Computed properties of Na4Ta3NbSe6Te2 (Cm)

Na4Ta3NbSe6Te2 was derived from Na2Nb2Se3S (P3m1) by replacing S by Te, then replacing 75% of the Nb by Ta in an ordered pattern.

Method
The geometry is from PBEsol (VASP, 450 eV cutoff) under symmetry constraints. Values from the machine-learned potential SevenNet-l3i5 follow a separate relaxation.

Computing times, on virtual CPUs of a shared Intel Xeon server
Method | k-points | One run
PBEsol (VASP) | 6×6×6 | 3.3 min on 8 CPUs
SevenNet-l3i5 | n/a | 1 s on 1 CPU
One run is the wall time to compute the 16-atom cell from scratch, at fixed geometry with those k-points, plus any analysis of its bands, orbitals and charges, which differs between methods.

Spin-orbit coupling is left out of the properties listed below, though the crystal holds Te.

Structure
The crystal is monoclinic, Cm (No. 8), with a = 31.229 Å, b = 3.560 Å, c = 6.164 Å, β = 101.4°. Its sites are Na 2a (0.9890, 0, 0.988), 2a (0.4892, 0, 0.489), 2a (0.2473, 0, 0.248), 2a (0.7475, 0, 0.748); Te 2a (0.5672, 0, 0.234), 2a (0.0673, 0, 0.734); Se 2a (0.3159, 0, 0.648), 2a (0.8161, 0, 0.150), 2a (0.4219, 0, 0.754), 2a (0.9217, 0, 0.256), 2a (0.6799, 0, 0.347), 2a (0.1799, 0, 0.847); Ta 2a (0.1272, 0, 0.127), 2a (0.6272, 0, 0.627), 2a (0.3689, 0, 0.370); Nb 2a (0.8689, 0, 0.867).

Properties
Property | PBEsol | SevenNet-l3i5
Band gap (eV) | 0.45 | n/a
Formation energy (eV/atom) | −0.866 | −0.835
Volume per atom (Å³) | 21.00 | 22.07

In PBEsol the gap is direct in this ordered cell; the valence edge is mainly Ta d.